Relaxed structures: Hf2ZrTiO8

Biaxial strain was applied to Hf2ZrTiO8 in the (001) plane. Positive strain is tensile. Indices refer to the conventional cell of the ordered crystal (Pm). The atoms and the rest of the lattice relaxed, so that the only stress is the imposed one.

Hf2ZrTiO8 (Pm), relaxed in PBEsol (VASP):
{"group": "Pm", "cell": {"a": 5.323, "b": 3.393, "c": 7.572, "beta": 104.53}, "sites": [["Hf", "1a", 0.9868, 0, 0.5412], ["Hf", "1b", 0.5152, 0.5, 0.205], ["O", "1a", 0.3196, 0, 0.2351], ["O", "1a", 0.3284, 0, 0.7473], ["O", "1a", 0.8178, 0, 0.2501], ["O", "1a", 0.8257, 0, 0.7653], ["O", "1b", 0.1444, 0.5, 0.014], ["O", "1b", 0.179, 0.5, 0.5015], ["O", "1b", 0.6801, 0.5, 0.9935], ["O", "1b", 0.6947, 0.5, 0.4888], ["Ti", "1a", 0.9788, 0, 0.0463], ["Zr", "1b", 0.5295, 0.5, 0.7119]]}

Hf2ZrTiO8 (Pm), -0.8% biaxial strain in the (001) plane, relaxed in PBEsol (VASP):
{"group": "Pm", "cell": {"a": 5.281, "b": 3.366, "c": 7.615, "beta": 104.27}, "sites": [["Hf", "1a", 0.9862, 0, 0.5406], ["Hf", "1b", 0.5161, 0.5, 0.2057], ["O", "1a", 0.3161, 0, 0.236], ["O", "1a", 0.3254, 0, 0.7483], ["O", "1a", 0.8169, 0, 0.2502], ["O", "1a", 0.8253, 0, 0.7648], ["O", "1b", 0.1474, 0.5, 0.0123], ["O", "1b", 0.1821, 0.5, 0.5008], ["O", "1b", 0.6813, 0.5, 0.9938], ["O", "1b", 0.6944, 0.5, 0.4888], ["Ti", "1a", 0.9786, 0, 0.0459], ["Zr", "1b", 0.5302, 0.5, 0.7128]]}

Hf2ZrTiO8 (Pm), -1.6% biaxial strain in the (001) plane, relaxed in PBEsol (VASP):
{"group": "Pm", "cell": {"a": 5.239, "b": 3.339, "c": 7.659, "beta": 104.0}, "sites": [["Hf", "1a", 0.9857, 0, 0.5401], ["Hf", "1b", 0.517, 0.5, 0.2063], ["O", "1a", 0.3125, 0, 0.2368], ["O", "1a", 0.3223, 0, 0.7491], ["O", "1a", 0.8161, 0, 0.2503], ["O", "1a", 0.8251, 0, 0.7643], ["O", "1b", 0.1505, 0.5, 0.0107], ["O", "1b", 0.1853, 0.5, 0.5003], ["O", "1b", 0.6824, 0.5, 0.9942], ["O", "1b", 0.6939, 0.5, 0.4888], ["Ti", "1a", 0.9784, 0, 0.0454], ["Zr", "1b", 0.5308, 0.5, 0.7136]]}

Hf2ZrTiO8 (Pm), -2.4% biaxial strain in the (001) plane, relaxed in PBEsol (VASP):
{"group": "Pm", "cell": {"a": 5.196, "b": 3.312, "c": 7.704, "beta": 103.74}, "sites": [["Hf", "1a", 0.9852, 0, 0.5395], ["Hf", "1b", 0.5177, 0.5, 0.2069], ["O", "1a", 0.3089, 0, 0.2375], ["O", "1a", 0.3193, 0, 0.7498], ["O", "1a", 0.8155, 0, 0.2505], ["O", "1a", 0.8251, 0, 0.764], ["O", "1b", 0.1537, 0.5, 0.0093], ["O", "1b", 0.1886, 0.5, 0.4998], ["O", "1b", 0.6832, 0.5, 0.9944], ["O", "1b", 0.6934, 0.5, 0.4888], ["Ti", "1a", 0.9782, 0, 0.045], ["Zr", "1b", 0.5313, 0.5, 0.7145]]}

Hf2ZrTiO8 (Pm), -2.4% biaxial strain in the (001) plane, other dimensions held, relaxed in PBEsol (VASP):
{"group": "Pm", "cell": {"a": 5.196, "b": 3.312, "c": 7.56, "beta": 104.18}, "sites": [["Hf", "1a", 0.9858, 0, 0.5393], ["Hf", "1b", 0.5154, 0.5, 0.2063], ["O", "1a", 0.3085, 0, 0.24], ["O", "1a", 0.3209, 0, 0.7529], ["O", "1a", 0.8126, 0, 0.2501], ["O", "1a", 0.8241, 0, 0.7645], ["O", "1b", 0.1539, 0.5, 0.0061], ["O", "1b", 0.1872, 0.5, 0.4971], ["O", "1b", 0.6876, 0.5, 0.9955], ["O", "1b", 0.6952, 0.5, 0.4895], ["Ti", "1a", 0.9786, 0, 0.0444], ["Zr", "1b", 0.5303, 0.5, 0.7142]]}
